Relaxed structures: GeSb2Te4

In GeSb2Te4, one Te atom in 16 (next to 3 Sb and 3 Te) was replaced by As or Br. All runs used one cell of 28 atoms, in which the atoms and the lattice relaxed.

As substituting for Te (next to 3 Sb and 3 Te) in GeSb2Te4 (R-3m), 1 in 16, relaxed in PBEsol (VASP):
{"group": "R3m", "cell": {"a": 8.4, "c": 39.141}, "sites": [["As", "3a", 0, 0, 0.9293], ["Ge", "3a", 0, 0, 0.5033], ["Ge", "9b", 0.0026, 0.5013, 0.4999], ["Sb", "3a", 0, 0, 0.3557], ["Sb", "3a", 0, 0, 0.6416], ["Sb", "9b", 0.0185, 0.5093, 0.6382], ["Sb", "9b", 0.1682, 0.3364, 0.6916], ["Te", "3a", 0, 0, 0.0718], ["Te", "3a", 0, 0, 0.2089], ["Te", "3a", 0, 0, 0.7922], ["Te", "9b", 0.0054, 0.5027, 0.0687], ["Te", "9b", 0.1668, 0.3336, 0.2622], ["Te", "9b", 0.169, 0.3381, 0.1275], ["Te", "9b", 0.1729, 0.3458, 0.5444]]}

Br substituting for Te (next to 3 Sb and 3 Te) in GeSb2Te4 (R-3m), 1 in 16, relaxed in PBEsol (VASP):
{"group": "R3m", "cell": {"a": 8.49, "c": 38.874}, "sites": [["Br", "3a", 0, 0, 0.5686], ["Ge", "3a", 0, 0, 0.0013], ["Ge", "9b", 0.0018, 0.5009, 0.9995], ["Sb", "3a", 0, 0, 0.1439], ["Sb", "3a", 0, 0, 0.8597], ["Sb", "9b", 0.0089, 0.5044, 0.8548], ["Sb", "9b", 0.1687, 0.3374, 0.4745], ["Te", "3a", 0, 0, 0.293], ["Te", "3a", 0, 0, 0.4313], ["Te", "3a", 0, 0, 0.7081], ["Te", "9b", 0.0053, 0.5026, 0.4268], ["Te", "9b", 0.1679, 0.3358, 0.9024], ["Te", "9b", 0.1688, 0.3376, 0.0446], ["Te", "9b", 0.1691, 0.3383, 0.6288]]}
